Cubic MoRu7 from first principles

This crystal was modelled from MoRh7 (Fm-3m) by replacing Rh by Ru.

We optimised the atoms and lattice with plane-wave r2SCAN in our DFT code, keeping the symmetry. For comparison we relaxed it with the hybrid HSE06 (our DFT code) and PBEsol (our DFT code).

Computing times, on virtual CPUs of a shared AMD EPYC server
Method | k-points | One run
r2SCAN (our DFT code) | 9×9×9 | 36 s on 1 CPU
PBEsol (our DFT code) | 9×9×9 | 25 s on 1 CPU
TM (VASP) | 9×9×9 | not given
r2SCAN+D3(BJ) (our DFT code) | 9×9×9 | 26 s on 1 CPU
HISS (our DFT code) | 7×7×7 | 50 s on 6 CPUs
HSE06 (our DFT code) | 7×7×7 | 73 s on 6 CPUs
One run is the wall time to compute the 8-atom cell from scratch, at fixed geometry with those k-points, plus any analysis of its bands, orbitals and charges, which differs between methods.

The resistivity is only the part that phonons cause in a perfect, ordered crystal, by the Boltzmann equation with harmonic phonons and no thermal expansion. In tests, half of 74 compounds measured 1.1 to 2 times r2SCAN's value, or 1.2 to 2.1 times PBEsol's, in part from their defects. A quarter measured more, carbides often several times as much, and a few about a third less than was computed. HSE06 tends to make a metal's bands too wide and its moments too large, so a GGA is often nearer to measurement. The density of states is a broadened average over interpolated bands, and can be 20% or more from the value at the Fermi level itself.

The crystal is cubic, Fm-3m (No. 225), with a = 7.612 Å. Its sites are Mo 4a (0, 0, 0); Ru 4b (0, 0, 1/2), 24d (0, 1/4, 1/4).

Property | Method and value
Formation energy (eV/atom) | r2SCAN gives 0.076, HSE06 gives 0.103, PBEsol gives 0.069
Volume per atom (Å³) | r2SCAN gives 13.79, HSE06 gives 13.51, PBEsol gives 13.60
Resistivity from phonons at 300 K (mean over directions), in μΩ cm | r2SCAN gives 17.2, PBEsol gives 14.0
Bulk modulus (GPa) | HSE06 gives 347, PBEsol gives 333
Density of states at E_F (states/eV per atom) | r2SCAN gives 1.00, HSE06 gives 0.87, PBEsol gives 1.01

It has no band gap in r2SCAN, and the states at the Fermi level are mainly Ru d. It has none in HISS or HSE06 either.

At 0 K, r2SCAN finds no imaginary vibration in a supercell of 64 atoms, though the machine-learned potential SevenNet-0 finds it unstable, with imaginary vibration at the zone centre (down to 91i cm⁻¹). In r2SCAN it is unstable against its elements.